Relaxed structures: AlZn

In AlZn, every Zn atom was replaced by Li, In or Hg. Each began in the structure of AlZn, and the atoms and the lattice relaxed within its symmetry.

AlLi (P-6m2), relaxed in PBEsol (VASP):
{"group": "P-6m2", "cell": {"a": 2.827, "c": 4.601}, "sites": [["Al", "1d", "1/3", "2/3", 0.5], ["Li", "1a", 0, 0, 0]]}

AlIn (P-6m2), unstable to distortion according to a learned potential, relaxed in PBEsol (VASP):
{"group": "P-6m2", "cell": {"a": 3.098, "c": 5.134}, "sites": [["Al", "1d", "1/3", "2/3", 0.5], ["In", "1a", 0, 0, 0]]}

AlHg (P-6m2), unstable to distortion according to a learned potential, relaxed in PBEsol (VASP) (doubtful):
{"group": "P-6m2", "cell": {"a": 3.211, "c": 4.493}, "sites": [["Al", "1d", "1/3", "2/3", 0.5], ["Hg", "1a", 0, 0, 0]]}

AlLi (P-6m2), held on the lattice of AlZn, relaxed in PBEsol (VASP):
{"group": "P-6m2", "cell": {"a": 2.795, "c": 4.576}, "sites": [["Al", "1d", "1/3", "2/3", 0.5], ["Li", "1a", 0, 0, 0]]}
